Crystal record: HgAl8 (I4/mmm)

HgAl8 was built from AuAl8 (I4/mmm) by replacing Au by Hg.

Method
The geometry is from r2SCAN (VASP, 450 eV cutoff) under symmetry constraints. Values from PBEsol (VASP), the machine-learned potential PET-MAD-S 1.6 and SG4 (VASP) follow a separate relaxation.

Computing times, on virtual CPUs of a shared Intel Xeon server
Method | k-points | One run
r2SCAN (VASP) | 8×8×8 | not given
r2SCAN (GPAW) | 8×8×8 | 4.3 min on 8 CPUs
PBEsol (VASP) | 8×8×8 | not given
SG4 (VASP) | 8×8×8 | not given
rSCAN (VASP) | 8×8×8 | not given
PET-MAD-S 1.6 | n/a | under 1 s on 1 CPU
One run is the wall time to compute the 9-atom cell from scratch, at fixed geometry with those k-points, plus any analysis of its bands, orbitals and charges, which differs between methods.

SG4 is a GGA for solids, built on the semiclassical atom's expansion to fourth order. The density of states is a broadened average over interpolated bands, and can be 20% or more from the value at the Fermi level itself.

Structure
The crystal is tetragonal (I4/mmm). Its primitive cell in POSCAR format:
HgAl8
1.0
-2.0166 4.3119 -4.3119
-2.0166 -4.3119 4.3119
2.0166 4.3119 4.3119
Al Hg
8 1
Direct
0.3285 0.3285 0.6569
0.6715 0.6715 0.3431
0.3285 0.6715 0
0.6715 0.3285 0
0 0.3382 0.3382
0 0.6618 0.6618
0.3382 0 0.3382
0.6618 0 0.6618
0 0 0

Properties
Property | Method and value
Formation energy (eV/atom) | r2SCAN gives 0.089, PBEsol gives 0.040, PET-MAD-S 1.6 gives 0.066, SG4 gives 0.040
Volume per atom (Å³) | r2SCAN gives 16.66, PBEsol gives 16.90, PET-MAD-S 1.6 gives 16.68, SG4 gives 16.84
Bulk modulus (GPa) | PET-MAD-S 1.6 gives 81
Density of states at E_F (states/eV per atom) | r2SCAN gives 0.30, PBEsol gives 0.33, SG4 gives 0.33

It has no band gap in r2SCAN, and the states at the Fermi level are mainly Al p and Al s. With 11×11×11 k-points in place of 8×8×8, r2SCAN gives a density of states at E_F of 0.36 states/eV per atom.

Stability
At 0 K, PET-MAD-S 1.6 finds no imaginary vibration in a supercell of 72 atoms. In r2SCAN it is unstable against its elements.